Relaxed structures: Ba2FeSnO6

A uniaxial stress strained Ba2FeSnO6 along [001]. Positive strain is tensile. The atoms and the rest of the lattice relaxed, so that the only stress is the imposed one.

Ba2FeSnO6 (P4/mmm), -0.75% uniaxial strain along [001], spin-polarized, relaxed in PBEsol (VASP):
{"group": "P4/mmm", "cell": {"a": 4.061, "c": 7.917}, "sites": [["Ba", "2g", 0, 0, 0.2648], ["Fe", "1d", 0.5, 0.5, 0.5], ["O", "2e", 0, 0.5, 0.5], ["O", "2f", 0, 0.5, 0], ["O", "2h", 0.5, 0.5, 0.2656], ["Sn", "1c", 0.5, 0.5, 0]]}

Ba2FeSnO6 (P4/mmm), -1.5% uniaxial strain along [001], spin-polarized, relaxed in PBEsol (VASP):
{"group": "P4/mmm", "cell": {"a": 4.069, "c": 7.857}, "sites": [["Ba", "2g", 0, 0, 0.2645], ["Fe", "1d", 0.5, 0.5, 0.5], ["O", "2e", 0, 0.5, 0.5], ["O", "2f", 0, 0.5, 0], ["O", "2h", 0.5, 0.5, 0.2654], ["Sn", "1c", 0.5, 0.5, 0]]}

Ba2FeSnO6 (P4/mmm), -2.25% uniaxial strain along [001], spin-polarized, relaxed in PBEsol (VASP):
{"group": "P4/mmm", "cell": {"a": 4.077, "c": 7.797}, "sites": [["Ba", "2g", 0, 0, 0.2643], ["Fe", "1d", 0.5, 0.5, 0.5], ["O", "2e", 0, 0.5, 0.5], ["O", "2f", 0, 0.5, 0], ["O", "2h", 0.5, 0.5, 0.2653], ["Sn", "1c", 0.5, 0.5, 0]]}

Ba2FeSnO6 (P4/mmm), -2.25% uniaxial strain along [001], other dimensions held, spin-polarized, relaxed in PBEsol (VASP):
{"group": "P4/mmm", "cell": {"a": 4.053, "c": 7.797}, "sites": [["Ba", "2g", 0, 0, 0.2642], ["Fe", "1d", 0.5, 0.5, 0.5], ["O", "2e", 0, 0.5, 0.5], ["O", "2f", 0, 0.5, 0], ["O", "2h", 0.5, 0.5, 0.2653], ["Sn", "1c", 0.5, 0.5, 0]]}
